Tetragonal Hf3Zr3SiN7 from first principles

Hf3Zr3SiN7 was derived from Hf3Zr3TiN7 (I4mm; itself made from HfN by substitution) by replacing Ti by Si.

How was it computed?
We optimised the atoms and lattice with plane-wave PBE in VASP, keeping the symmetry. For comparison we relaxed it with the machine-learned potential PET-OMAD-S.

Computing times, on virtual CPUs of a shared server
Method | k-points | One run
PBE (VASP) | 9×9×9 | 2.4 min on 6 CPUs
PET-OMAD-S | n/a | under 1 s on 1 CPU
One run is the wall time to compute the 14-atom cell from scratch, at fixed geometry with those k-points, plus any analysis of its bands, orbitals and charges, which differs between methods.

A machine-learned potential finds that this structure, once disturbed, distorts and gains at least 57 meV per atom. The density of states is a broadened average over interpolated bands, and can be 20% or more from the value at the Fermi level itself.

Where are the atoms?
Tetragonal, I4mm (No. 107), with a = 3.208 Å, c = 31.645 Å
N 2a (0, 0, 0.0626), 2a (0, 0, 0.6437), 2a (0, 0, 0.2154), 2a (0, 0, 0.7855), 2a (0, 0, 0.3565), 2a (0, 0, 0.9359), 2a (0, 0, 0.4999)
Si 2a (0, 0, 0.0003)
Zr 2a (0, 0, 0.5710), 2a (0, 0, 0.1415), 2a (0, 0, 0.4289)
Hf 2a (0, 0, 0.7126), 2a (0, 0, 0.2876), 2a (0, 0, 0.8584)

What does the calculation predict?
Property | PBE | PET-OMAD-S
Formation energy (eV/atom) | −1.419 | −1.631
Volume per atom (Å³) | 11.63 | 11.22
Density of states within 0.4 eV of E_F (states/eV per atom) | 0.31 | n/a

It has no band gap in PBE, and the states at the Fermi level are mainly Zr d and Hf d.

What is known of its stability?
At 0 K, PET-OMAD-S finds it unstable, with imaginary vibration at the zone centre (down to 371i cm⁻¹).